Relaxed structures: InGa4P2Sb3

In InGa4P2Sb3, every Sb atom was replaced by As or Bi. Each began in the structure of InGa4P2Sb3, and the atoms and the lattice relaxed within its symmetry.

InGa4P2Sb3 (Imm2), relaxed in r2SCAN (VASP):
{"group": "Imm2", "cell": {"a": 4.193, "b": 21.193, "c": 5.886}, "sites": [["Ga", "4d", 0, 0.1128, 0.9781], ["Ga", "4d", 0, 0.2886, 0.0263], ["In", "2b", 0, 0.5, 0.9768], ["P", "4d", 0, 0.2054, 0.7494], ["Sb", "2a", 0, 0, 0.7783], ["Sb", "4d", 0, 0.3859, 0.7436]]}

InGa4P2Sb3 (Imm2), relaxed in PBEsol (VASP):
{"group": "Imm2", "cell": {"a": 4.176, "b": 21.107, "c": 5.861}, "sites": [["Ga", "4d", 0, 0.113, 0.9772], ["Ga", "4d", 0, 0.2882, 0.028], ["In", "2b", 0, 0.5, 0.9752], ["P", "4d", 0, 0.2056, 0.7487], ["Sb", "2a", 0, 0, 0.7787], ["Sb", "4d", 0, 0.3855, 0.744]]}

InGa4P2As3 (Imm2), relaxed in r2SCAN (VASP):
{"group": "Imm2", "cell": {"a": 3.997, "b": 20.084, "c": 5.657}, "sites": [["As", "2a", 0, 0, 0.7816], ["As", "4d", 0, 0.3906, 0.7423], ["Ga", "4d", 0, 0.1065, 0.9934], ["Ga", "4d", 0, 0.2942, 0.0076], ["In", "2b", 0, 0.5, 0.9926], ["P", "4d", 0, 0.2017, 0.7446]]}

InGa4P2As3 (Imm2), relaxed in PBEsol (VASP):
{"group": "Imm2", "cell": {"a": 3.989, "b": 20.042, "c": 5.645}, "sites": [["As", "2a", 0, 0, 0.7812], ["As", "4d", 0, 0.3904, 0.7425], ["Ga", "4d", 0, 0.1066, 0.993], ["Ga", "4d", 0, 0.2939, 0.0086], ["In", "2b", 0, 0.5, 0.9916], ["P", "4d", 0, 0.2018, 0.7445]]}

InGa4P2Bi3 (Imm2), relaxed in PBEsol (VASP):
{"group": "Imm2", "cell": {"a": 4.217, "b": 21.716, "c": 5.973}, "sites": [["Bi", "2a", 0, 0, 0.2133], ["Bi", "4d", 0, 0.3835, 0.2534], ["Ga", "4d", 0, 0.117, 0.0322], ["Ga", "4d", 0, 0.2855, 0.9649], ["In", "2b", 0, 0.5, 0.0332], ["P", "4d", 0, 0.208, 0.2513]]}

InGa4P2As3 (Imm2), held on the lattice of InGa4P2Sb3, relaxed in r2SCAN (VASP):
{"group": "Imm2", "cell": {"a": 4.193, "b": 21.193, "c": 5.886}, "sites": [["As", "2a", 0, 0, 0.779], ["As", "4d", 0, 0.3915, 0.7425], ["Ga", "4d", 0, 0.1068, 0.9941], ["Ga", "4d", 0, 0.2947, 0.0045], ["In", "2b", 0, 0.5, 0.9968], ["P", "4d", 0, 0.2018, 0.746]]}

InGa4P2As3 (Imm2), held on the lattice of InGa4P2Sb3, relaxed in PBEsol (VASP):
{"group": "Imm2", "cell": {"a": 4.176, "b": 21.107, "c": 5.861}, "sites": [["As", "2a", 0, 0, 0.779], ["As", "4d", 0, 0.3914, 0.7426], ["Ga", "4d", 0, 0.1069, 0.9936], ["Ga", "4d", 0, 0.2945, 0.0055], ["In", "2b", 0, 0.5, 0.9959], ["P", "4d", 0, 0.2019, 0.7459]]}
